Computed properties of Na2Li2As3PN8 (P-4)

This crystal was modelled from NaLiP2N4 (I-4; itself made from NaPN2 by substitution) by replacing 75% of the P by As in an ordered pattern.

How was it computed?
PBEsol: plane-wave DFT (VASP), gave the structure
HSE06@PBE: hybrid DFT (GPAW), at the PBEsol geometry
PET-OMat-S: machine-learned potential, relaxed for itself

Computing times, on virtual CPUs of a shared server
Method | k-points | One run
PBEsol (VASP) | 5×5×4 | not given
HSE06@PBE (GPAW) | 3×3×2 | 89 s on 4 CPUs
PET-OMat-S | n/a | under 1 s on 1 CPU
One run is the wall time to compute the 16-atom cell from scratch, at fixed geometry with those k-points, plus any analysis of its bands, orbitals and charges, which differs between methods.

The HSE06@PBE k-mesh misses a band edge, which was reached by a step of 0.14 eV along the PBEsol bands. The formation energy's elemental references include orthorhombic P.

What does the calculation predict?
Band gap (eV): PBEsol gives 3.28, HSE06@PBE gives 4.78
Formation energy (eV/atom): PBEsol gives −0.294, PET-OMat-S gives −0.230
Volume per atom (Å³): PBEsol gives 11.51, PET-OMat-S gives 11.84
Bulk modulus (GPa): PET-OMat-S gives 99

In PBEsol the gap is indirect; the valence edge is mainly N p; the conduction edge is mainly N s, N p and As s.

What is known of its stability?
At 0 K, PET-OMat-S finds no imaginary vibration in a supercell of 64 atoms. Its PBEsol energy of mixing from NaLiP2N4 and NaLiAs2N4 in the I-4 structure is +12 meV/atom.

Where are the atoms?
The crystal is tetragonal (P-4). Its primitive cell in extended XYZ format, in Å:
16
Lattice="0 4.9876 0 4.9876 0 0 0 0 -7.4048" pbc="T T T"
Li 0 0 -3.702
Li 2.494 2.494 0
N 1.22 0.804 -0.795
N 3.774 3.379 -4.621
N 0.804 3.767 -6.61
N 3.379 1.214 -2.784
N 1.214 1.609 -4.621
N 3.767 4.183 -0.795
N 1.609 3.774 -2.784
N 4.183 1.22 -6.61
Na 2.494 0 -5.664
Na 0 2.494 -1.741
P 0 0 0
As 2.494 2.494 -3.702
As 0 2.494 -5.614
As 2.494 0 -1.791